Relaxed structures: Ag2TeS

Films of Ag2TeS with (100) faces were cut to different thicknesses. Each has the bulk's composition, and bare surfaces. Indices refer to the conventional cell of the ordered crystal (Cmc21). The in-plane lattice was held at the bulk's, and all atoms relaxed.

The (100) surface of Ag2TeS (Cmc21), 4.4 Å film, relaxed in r2SCAN:
16
Lattice="8.4375 0 0 0 10.3926 0 0 0 15.218" pbc="T T F"
Te 4.893 2.334 5.628
Te 0.675 8.059 5.628
S 3.504 4.367 5.845
S 7.722 6.025 5.845
Ag 3.998 0.67 7.546
Ag 8.217 9.722 7.546
Ag 6.537 1.99 7.65
Ag 2.318 3.206 7.568
Ag 6.537 7.186 7.568
Ag 2.318 8.403 7.65
Ag 8.217 4.526 7.672
Ag 3.998 5.867 7.672
S 7.722 0.829 9.373
S 3.504 9.563 9.373
Te 0.675 2.862 9.59
Te 4.893 7.53 9.59

The (100) surface of Ag2TeS (Cmc21), 4.4 Å film, relaxed in PBEsol:
16
Lattice="8.2319 0 0 0 10.3348 0 0 0 15.218" pbc="T T F"
Te 4.776 2.293 5.725
Te 0.66 8.042 5.725
S 3.436 4.374 5.775
S 7.552 5.961 5.775
Ag 2.293 3.191 7.484
Ag 6.409 7.144 7.484
Ag 3.849 0.709 7.648
Ag 7.965 4.459 7.57
Ag 3.849 5.876 7.57
Ag 7.965 9.626 7.648
Ag 6.409 1.976 7.734
Ag 2.293 8.359 7.734
S 7.552 0.793 9.443
S 3.436 9.541 9.443
Te 0.66 2.875 9.493
Te 4.776 7.46 9.493

The (100) surface of Ag2TeS (Cmc21), 6.7 Å film, relaxed in r2SCAN:
24
Lattice="8.4375 0 0 0 10.3926 0 0 0 17.4359" pbc="T T F"
Te 4.467 0.278 6.044
Te 0.248 10.115 6.044
S 2.719 2.06 6.26
S 6.938 8.333 6.26
Ag 6.637 1.551 7.224
Ag 4.296 3.64 7.21
Ag 0.078 6.752 7.21
Ag 2.418 8.842 7.224
Ag 4.565 0.007 8.718
Ag 2.381 2.01 8.718
S 7.683 3.25 8.718
Te 5.929 5.089 8.718
Te 1.71 5.304 8.718
S 3.464 7.142 8.718
Ag 6.6 8.382 8.718
Ag 0.346 10.386 8.718
Ag 6.637 1.551 10.212
Ag 4.296 3.64 10.226
Ag 0.078 6.752 10.226
Ag 2.418 8.842 10.212
S 2.719 2.06 11.176
S 6.938 8.333 11.176
Te 4.467 0.278 11.392
Te 0.248 10.115 11.392

The (100) surface of Ag2TeS (Cmc21), 6.7 Å film, relaxed in PBEsol:
24
Lattice="8.2319 0 0 0 10.3348 0 0 0 17.4359" pbc="T T F"
Te 4.457 0.174 6.087
Te 0.341 10.161 6.087
S 2.663 1.951 6.272
S 6.779 8.383 6.272
Ag 6.502 1.605 7.247
Ag 4.176 3.552 7.235
Ag 0.06 6.783 7.235
Ag 2.386 8.73 7.247
Ag 0.337 0.011 8.718
Ag 2.344 1.956 8.718
S 7.425 3.343 8.718
Te 1.478 5.119 8.718
Te 5.594 5.216 8.718
S 3.309 6.991 8.718
Ag 6.46 8.379 8.718
Ag 4.453 10.324 8.718
Ag 6.502 1.605 10.189
Ag 4.176 3.552 10.201
Ag 0.06 6.783 10.201
Ag 2.386 8.73 10.189
S 2.663 1.951 11.163
S 6.779 8.383 11.163
Te 4.457 0.174 11.349
Te 0.341 10.161 11.349

The (100) surface of Ag2TeS (Cmc21), 8.9 Å film, relaxed in r2SCAN:
32
Lattice="8.4375 0 0 0 10.3926 0 0 0 19.6539" pbc="T T F"
Te 4.381 0.137 6.051
Te 0.162 10.256 6.051
S 2.687 1.973 6.17
S 6.906 8.419 6.17
Ag 4.179 3.679 6.972
Ag 8.398 6.714 6.972
Ag 6.478 1.505 7.319
Ag 2.26 8.888 7.319
Te 1.351 5.085 8.476
Te 5.57 5.308 8.476
S 7.342 3.404 8.643
S 3.123 6.988 8.643
Ag 0.371 0.242 8.705
Ag 2.637 2.062 8.653
Ag 6.856 8.331 8.653
Ag 4.589 10.15 8.705
Ag 4.589 4.954 10.949
Ag 0.371 5.438 10.949
S 3.123 1.792 11.011
Ag 6.856 3.135 11.001
Ag 2.637 7.258 11.001
S 7.342 8.601 11.011
Te 5.57 0.111 11.178
Te 1.351 10.281 11.178
Ag 2.26 3.691 12.335
Ag 6.478 6.701 12.335
Ag 8.398 1.517 12.682
Ag 4.179 8.875 12.682
S 6.906 3.223 13.484
S 2.687 7.169 13.484
Te 0.162 5.06 13.603
Te 4.381 5.333 13.603

The (100) surface of Ag2TeS (Cmc21), 8.9 Å film, relaxed in PBEsol:
32
Lattice="8.2319 0 0 0 10.3348 0 0 0 19.6539" pbc="T T F"
Te 4.334 0.047 6.141
Te 0.218 10.288 6.141
S 2.629 1.906 6.225
S 6.745 8.429 6.225
Ag 4.1 3.599 7.035
Ag 8.216 6.736 7.035
Ag 6.296 1.52 7.387
Ag 2.18 8.815 7.387
Te 1.276 4.962 8.441
Te 5.392 5.373 8.441
S 7.163 3.404 8.642
S 3.047 6.931 8.642
Ag 2.577 1.995 8.68
Ag 6.692 8.34 8.68
Ag 0.334 0.257 8.777
Ag 4.45 10.078 8.777
Ag 4.45 4.911 10.876
Ag 0.334 5.424 10.876
S 3.047 1.763 11.012
Ag 6.692 3.173 10.974
Ag 2.577 7.162 10.974
S 7.163 8.571 11.012
Te 5.392 0.205 11.213
Te 1.276 10.129 11.213
Ag 2.18 3.647 12.267
Ag 6.296 6.688 12.267
Ag 8.216 1.568 12.619
Ag 4.1 8.767 12.619
S 6.745 3.261 13.429
S 2.629 7.073 13.429
Te 0.218 5.12 13.513
Te 4.334 5.214 13.513

The (100) surface of Ag2TeS (Cmc21), 11.1 Å film, relaxed in r2SCAN:
40
Lattice="8.4375 0 0 0 10.3926 0 0 0 21.8719" pbc="T T F"
Te 4.383 0.194 5.89
Te 0.165 10.198 5.89
S 2.849 2.11 6.22
S 7.068 8.283 6.22
Ag 4.346 3.851 6.976
Ag 0.127 6.542 6.976
Ag 6.482 1.471 7.161
Ag 2.263 8.922 7.161
Ag 0.421 0.627 8.439
Ag 4.64 9.765 8.439
Ag 2.564 2.516 8.693
Te 0.581 4.54 8.665
Te 4.8 5.853 8.665
Ag 6.782 7.876 8.693
S 6.892 3.268 8.808
S 2.674 7.124 8.808
Te 5.235 0.173 10.936
S 3.438 1.948 10.936
Ag 7.553 1.971 10.936
Ag 4.522 4.254 10.936
Ag 0.303 6.138 10.936
Ag 3.334 8.421 10.936
S 7.656 8.444 10.936
Te 1.016 10.219 10.936
S 6.892 3.268 13.064
S 2.674 7.124 13.064
Ag 2.564 2.516 13.179
Te 0.581 4.54 13.207
Te 4.8 5.853 13.207
Ag 6.782 7.876 13.179
Ag 0.421 0.627 13.432
Ag 4.64 9.765 13.432
Ag 6.482 1.471 14.711
Ag 2.263 8.922 14.711
Ag 4.346 3.851 14.896
Ag 0.127 6.542 14.896
S 2.849 2.11 15.651
S 7.068 8.283 15.651
Te 4.383 0.194 15.981
Te 0.165 10.198 15.981

The (100) surface of Ag2TeS (Cmc21), 11.1 Å film, relaxed in PBEsol:
40
Lattice="8.2319 0 0 0 10.3348 0 0 0 21.8719" pbc="T T F"
Te 4.219 0.17 6.093
Te 0.103 10.164 6.093
S 2.538 1.994 6.383
S 6.654 8.341 6.383
Ag 4.188 3.666 6.871
Ag 0.072 6.669 6.871
Ag 6.207 1.582 7.31
Ag 2.091 8.753 7.31
Ag 0.377 0.79 8.567
Ag 4.493 9.545 8.567
Te 0.881 4.941 8.685
Te 4.997 5.394 8.685
Ag 2.502 2.668 8.804
S 6.978 3.385 8.786
S 2.862 6.95 8.786
Ag 6.618 7.667 8.804
Te 5.297 0.111 10.936
S 3.264 1.76 10.936
Ag 7.415 2.165 10.936
Ag 4.135 4.114 10.936
Ag 0.019 6.221 10.936
Ag 3.299 8.17 10.936
S 7.38 8.575 10.936
Te 1.181 10.224 10.936
Ag 2.502 2.668 13.068
S 6.978 3.385 13.086
S 2.862 6.95 13.086
Ag 6.618 7.667 13.068
Te 0.881 4.941 13.187
Te 4.997 5.394 13.187
Ag 0.377 0.79 13.305
Ag 4.493 9.545 13.305
Ag 6.207 1.582 14.562
Ag 2.091 8.753 14.562
Ag 4.188 3.666 15.001
Ag 0.072 6.669 15.001
S 2.538 1.994 15.489
S 6.654 8.341 15.489
Te 4.219 0.17 15.778
Te 0.103 10.164 15.778
